Crystal record: HfNbSi2 (Pmc21)

This crystal was derived from ScNbSi2 (Pmc21; itself made from TiSi by substitution) by replacing Sc by Hf.

Method
The DFT code relaxed the cell in PBE, with the DFT code's soft PAW datasets, plane waves to 420 eV, Gaussian smearing of 0.1 eV. A copy was also relaxed with the machine-learned potential PET-OMAD-S.

Computing times, on virtual CPUs of a shared Intel Xeon (Granite Rapids) server
Method | k-points | One run
PBE | 11×8×6 | 97 s on 2 CPUs
r2SCAN+SOC | 11×8×6 | 11 min on 4 CPUs
PET-OMAD-S | n/a | under 1 s on 1 CPU
One run is the wall time to compute the 8-atom cell from scratch, at fixed geometry with those k-points, plus any analysis of its bands, orbitals and charges, which differs between methods.

The density of states is a broadened average over interpolated bands, and can be 20% or more from the value at the Fermi level itself.

Structure
data_HfNbSi2
_symmetry_space_group_name_H-M 'Pmc21'
_symmetry_Int_Tables_number 26
_cell_length_a 3.765
_cell_length_b 5.151
_cell_length_c 6.731
_cell_angle_alpha 90
_cell_angle_beta 90
_cell_angle_gamma 90
loop_
_atom_site_label
_atom_site_fract_x
_atom_site_fract_y
_atom_site_fract_z
Si1 0 0.3839 0.0436
Si2 0.5 0.1092 0.9561
Hf1 0.5 0.3783 0.3247
Nb1 0 0.1297 0.6756

Properties
Method | Formation energy (eV/atom) | Volume per atom (Å³) | Bulk modulus (GPa) | Density of states at E_F (states/eV per atom)
PBE | −0.680 | 16.32 | n/a | 0.47
PET-OMAD-S | −0.785 | 15.88 | 157 | n/a

It has no band gap in PBE, and the states at the Fermi level are mainly Nb d and Hf d.

Stability
At 0 K, PET-OMAD-S finds no imaginary vibration in a supercell of 64 atoms.